Relaxed structures: CsAuS

Films of CsAuS were cut with (010) or (100) faces. Each has the bulk's composition, and bare surfaces. The in-plane lattice was held at the bulk's, and all atoms relaxed.

CsAuS (Cmcm), relaxed in LDA (VASP):
{"group": "Cmcm", "cell": {"a": 6.8, "b": 8.323, "c": 6.435}, "sites": [["Au", "4a", 0, 0, 0], ["Cs", "4c", 0, 0.3762, 0.75], ["S", "4c", 0, 0.1968, 0.25]]}

CsAuS (Cmcm), relaxed in TM (VASP):
{"group": "Cmcm", "cell": {"a": 6.894, "b": 8.58, "c": 6.426}, "sites": [["Au", "4a", 0, 0, 0], ["Cs", "4c", 0, 0.3758, 0.75], ["S", "4c", 0, 0.1962, 0.25]]}

The (010) surface of CsAuS (Cmcm), 8.4 Å film, relaxed in r2SCAN (our DFT code):
12
Lattice="6.8001 0 0 0 7.0423 0 0 0 20.4106" pbc="T T F"
S 1.7 3.521 6.457
Cs 1.7 0 6.939
Au 3.414 3.521 8.002
Au 6.786 3.521 8.002
Cs 5.1 0 9.35
S 5.1 3.521 9.611
S 1.7 0 10.8
Cs 1.7 3.521 11.061
Au 0.014 0 12.409
Au 3.386 0 12.409
Cs 5.1 3.521 13.472
S 5.1 0 13.953

The (010) surface of CsAuS (Cmcm), 8.4 Å film, relaxed in PBEsol (our DFT code):
12
Lattice="6.6623 0 0 0 6.9417 0 0 0 20.4106" pbc="T T F"
S 1.666 3.471 6.124
Cs 1.666 0 6.511
Au 3.338 3.471 7.696
Au 6.656 3.471 7.696
S 4.997 3.471 9.302
Cs 4.997 0 9.623
Cs 1.666 3.471 10.787
S 1.666 0 11.109
Au 0.006 0 12.715
Au 3.325 0 12.715
Cs 4.997 3.471 13.899
S 4.997 0 14.287

The (010) surface of CsAuS (Cmcm), 8.4 Å film, relaxed in LDA (VASP):
12
Lattice="6.4374 0 0 0 6.7996 0 0 0 20.4106" pbc="T T F"
S 1.609 3.4 6.496
Cs 1.609 0 7.07
Au 3.235 3.4 8.097
Au 6.421 3.4 8.097
Cs 4.828 0 9.297
S 4.828 3.4 9.768
S 1.609 0 10.643
Cs 1.609 3.4 11.113
Au 0.016 0 12.314
Au 3.202 0 12.314
Cs 4.828 3.4 13.34
S 4.828 0 13.914

The (010) surface of CsAuS (Cmcm), 8.4 Å film, relaxed in TM (VASP):
12
Lattice="6.4301 0 0 0 6.8934 0 0 0 20.4106" pbc="T T F"
S 1.608 3.447 6.409
Cs 1.608 0 6.934
Au 3.228 3.447 8.055
Au 6.417 3.447 8.055
Cs 4.823 0 9.251
S 4.823 3.447 9.77
S 1.608 0 10.64
Cs 1.608 3.447 11.159
Au 0.013 0 12.355
Au 3.202 0 12.355
Cs 4.823 3.447 13.476
S 4.823 0 14.002

The (100) surface of CsAuS (Cmcm), 10.4 Å film, relaxed in r2SCAN (our DFT code):
18
Lattice="6.8001 0 0 0 8.5188 0 0 0 19.9417" pbc="T T F"
Cs 5.1 1.154 6.523
S 1.7 2.669 6.466
Au 0 4.259 6.485
Au 3.4 4.259 6.485
S 5.1 5.85 6.466
Cs 1.7 7.365 6.523
Au 0 0 9.971
Au 3.4 0 9.971
S 5.1 1.576 9.971
Cs 1.7 3.215 9.971
Cs 5.1 5.304 9.971
S 1.7 6.943 9.971
Cs 5.1 1.154 13.418
Cs 1.7 7.365 13.418
S 1.7 2.669 13.475
Au 0 4.259 13.456
Au 3.4 4.259 13.456
S 5.1 5.85 13.475

The (100) surface of CsAuS (Cmcm), 10.4 Å film, relaxed in PBEsol (our DFT code):
18
Lattice="6.6623 0 0 0 8.4446 0 0 0 19.9417" pbc="T T F"
S 1.666 2.618 6.515
Au 0 4.222 6.529
Au 3.331 4.222 6.529
S 4.997 5.826 6.515
Cs 4.997 1.156 6.58
Cs 1.666 7.289 6.58
Au 0 0 9.971
Au 3.331 0 9.971
S 4.997 1.591 9.971
Cs 1.666 3.177 9.971
Cs 4.997 5.268 9.971
S 1.666 6.854 9.971
Cs 4.997 1.156 13.362
S 1.666 2.618 13.427
Au 0 4.222 13.413
Au 3.331 4.222 13.413
S 4.997 5.826 13.427
Cs 1.666 7.289 13.362

The (100) surface of CsAuS (Cmcm), 10.4 Å film, relaxed in LDA (VASP):
18
Lattice="6.4374 0 0 0 8.3212 0 0 0 19.9417" pbc="T T F"
Cs 4.828 1.099 6.632
S 1.609 2.516 6.582
Au 0 4.161 6.601
Au 3.219 4.161 6.601
S 4.828 5.806 6.582
Cs 1.609 7.223 6.632
Au 0 0 9.971
Au 3.219 0 9.971
S 4.828 1.634 9.971
Cs 1.609 3.153 9.971
Cs 4.828 5.168 9.971
S 1.609 6.687 9.971
Cs 4.828 1.099 13.31
Au 0 4.161 13.341
Au 3.219 4.161 13.341
Cs 1.609 7.223 13.31
S 1.609 2.516 13.359
S 4.828 5.806 13.359

The (100) surface of CsAuS (Cmcm), 10.4 Å film, relaxed in TM (VASP):
18
Lattice="6.4301 0 0 0 8.5726 0 0 0 19.9417" pbc="T T F"
S 1.608 2.599 6.536
S 4.823 5.974 6.536
Cs 4.823 1.141 6.579
Au 0 4.286 6.57
Au 3.215 4.286 6.57
Cs 1.608 7.432 6.579
Au 0 0 9.971
Au 3.215 0 9.971
S 4.823 1.678 9.971
Cs 1.608 3.24 9.971
Cs 4.823 5.332 9.971
S 1.608 6.895 9.971
Cs 4.823 1.141 13.362
S 1.608 2.599 13.406
Au 0 4.286 13.372
Au 3.215 4.286 13.372
S 4.823 5.974 13.406
Cs 1.608 7.432 13.362

The (100) surface of CsAuS (Cmcm), 10.4 Å film, relaxed in HSE06 (our DFT code):
18
Lattice="6.9532 0 0 0 8.6077 0 0 0 19.9417" pbc="T T F"
S 1.738 2.757 6.442
Au 0 4.304 6.433
Au 3.477 4.304 6.433
S 5.215 5.85 6.442
Cs 5.215 1.194 6.514
Cs 1.738 7.414 6.514
Au 0 0 9.971
Au 3.477 0 9.971
S 5.215 1.529 9.971
Cs 1.738 3.238 9.971
Cs 5.215 5.369 9.971
S 1.738 7.079 9.971
Cs 5.215 1.194 13.427
Cs 1.738 7.414 13.427
S 1.738 2.757 13.5
Au 0 4.304 13.509
Au 3.477 4.304 13.509
S 5.215 5.85 13.5
